Crystal record: La2Pt3ZnSn4 (P-4m2)

The starting structure is a calculated one from the Alexandria database (agm004516198).

Method
VASP relaxed the cell in r2SCAN, with PBE PAW potentials (Zn, Sn_d, La, Pt), a 450 eV cutoff, Gaussian smearing of 0.1 eV. A copy was also relaxed with PBEsol (VASP) and the machine-learned potential SevenNet-l3i5.

Computing times, on virtual CPUs of a shared Intel Xeon server
Method | k-points | One run
r2SCAN (VASP) | 7×7×3 | not given
r2SCAN (GPAW) | 7×7×3 | 12 min on 8 CPUs
PBEsol (VASP) | 7×7×3 | not given
LAK (VASP) | 7×7×3 | not given
OFR2 (VASP) | 7×7×3 | not given
SevenNet-l3i5 | n/a | under 1 s on 1 CPU
One run is the wall time to compute the 10-atom cell from scratch, at fixed geometry with those k-points, plus any analysis of its bands, orbitals and charges, which differs between methods.

A machine-learned potential finds that this structure, once disturbed, distorts and gains at least 16 meV per atom. The density of states is a broadened average over interpolated bands, and can be 20% or more from the value at the Fermi level itself.

Structure
The crystal is tetragonal (P-4m2). Its primitive cell in JSON:
{"lattice_angstrom": [[-4.5765, 0.0, 0.0], [0.0, -4.5765, 0.0], [0.0, 0.0, 10.8826]], "species": ["Zn", "Sn", "Sn", "Sn", "Sn", "La", "La", "Pt", "Pt", "Pt"], "fractional": [[0.5, 0.5, 0.0], [0.5, 0.5, 0.5], [0.0, 0.0, 0.5], [0.0, 0.5, 0.868], [0.5, 0.0, 0.132], [0.0, 0.5, 0.2433], [0.5, 0.0, 0.7567], [0.0, 0.0, 0.0], [0.0, 0.5, 0.6273], [0.5, 0.0, 0.3727]]}

Properties
Formation energy (eV/atom): r2SCAN gives −0.898, PBEsol gives −0.838, SevenNet-l3i5 gives −0.828
Volume per atom (Å³): r2SCAN gives 22.79, PBEsol gives 22.26, SevenNet-l3i5 gives 23.30
Density of states at E_F (states/eV per atom): r2SCAN gives 0.37, PBEsol gives 0.39

It has no band gap in r2SCAN.

Stability
At 0 K, SevenNet-l3i5 finds it unstable, with imaginary vibration at the zone centre (down to 46i cm⁻¹).